Relaxed structures: MoGe2

Biaxial strain was applied to MoGe2 in the (001) plane. Positive strain is tensile. The atoms and the rest of the lattice relaxed, so that the only stress is the imposed one.

MoGe2 (I4/mmm), -1% biaxial strain in the (001) plane, relaxed in PBEsol (VASP):
{"group": "I4/mmm", "cell": {"a": 3.266, "c": 8.234}, "sites": [["Ge", "4e", 0, 0, 0.3379], ["Mo", "2a", 0, 0, 0]]}

MoGe2 (I4/mmm), -0.5% biaxial strain in the (001) plane, relaxed in PBEsol (VASP):
{"group": "I4/mmm", "cell": {"a": 3.282, "c": 8.213}, "sites": [["Ge", "4e", 0, 0, 0.3379], ["Mo", "2a", 0, 0, 0]]}

MoGe2 (I4/mmm), +0.5% biaxial strain in the (001) plane, relaxed in PBEsol (VASP):
{"group": "I4/mmm", "cell": {"a": 3.315, "c": 8.173}, "sites": [["Ge", "4e", 0, 0, 0.3378], ["Mo", "2a", 0, 0, 0]]}

MoGe2 (I4/mmm), +1% biaxial strain in the (001) plane, relaxed in PBEsol (VASP):
{"group": "I4/mmm", "cell": {"a": 3.332, "c": 8.154}, "sites": [["Ge", "4e", 0, 0, 0.3378], ["Mo", "2a", 0, 0, 0]]}

MoGe2 (I4/mmm), +1% biaxial strain in the (001) plane, other dimensions held, relaxed in PBEsol (VASP):
{"group": "I4/mmm", "cell": {"a": 3.332, "c": 8.192}, "sites": [["Ge", "4e", 0, 0, 0.338], ["Mo", "2a", 0, 0, 0]]}
